Computed properties of SnGeSi10 (Cm)

The starting structure is that of Si (Fd-3m), with 1/12 of the Si replaced by Ge and 1/12 of the Si replaced by Sn in one ordered arrangement.

Structure relaxed by PBE in the program GPAW. Also run on that structure: the hybrid PBE0@PBE (GPAW) and mBJ (VASP). Relaxed separately: the machine-learned potential PET-OMat-S.

Computing times, on virtual CPUs of a shared server
Method | k-points | One run
PBE (GPAW) | 7×4×7 | 7.4 min on 4 CPUs
mBJ (VASP) | 7×4×7 | not given
PBE0@PBE (GPAW) | 4×2×4 | 8.6 min on 2 CPUs
PET-OMat-S | n/a | under 1 s on 1 CPU
One run is the wall time to compute the 12-atom cell from scratch, at fixed geometry with those k-points, plus any analysis of its bands, orbitals and charges, which differs between methods.

The PBE0@PBE k-mesh misses a band edge, which was reached by a step of 0.13 eV along the PBE bands.

Property | Method and value
Band gap (eV) | PBE gives 0.32, PBE0@PBE gives 1.48, mBJ gives 0.87
Formation energy (eV/atom) | PBE gives 0.055, PET-OMat-S gives 0.054
Volume per atom (Å³) | PBE gives 21.87, PET-OMat-S gives 21.76
Bulk modulus (GPa) | PET-OMat-S gives 76
Harmonic-mean hole mass (m_e) | PBE gives 0.20

In PBE the gap is indirect; the valence edge is mainly Si p and Sn p; the conduction edge is mainly Si p and Si s.

At 0 K, PET-OMat-S finds no imaginary vibration in a supercell of 48 atoms. In PBE it is unstable against its elements.

Monoclinic, Cm (No. 8), with a = 20.556 Å, b = 3.951 Å, c = 6.852 Å, β = 109.4°
Si 2a (0.6312, 0, 0.649), 2a (0.2923, 0, 0.957), 2a (0.7523, 0, 0.755), 2a (0.9495, 0, 0.284), 2a (0.4138, 0, 0.081), 2a (0.1288, 0, 0.112), 2a (0.5861, 0, 0.919), 2a (0.7900, 0, 0.458), 2a (0.2516, 0, 0.249), 2a (0.9131, 0, 0.579)
Ge 2a (0.4587, 0, 0.791)
Sn 2a (0.0825, 0, 0.416)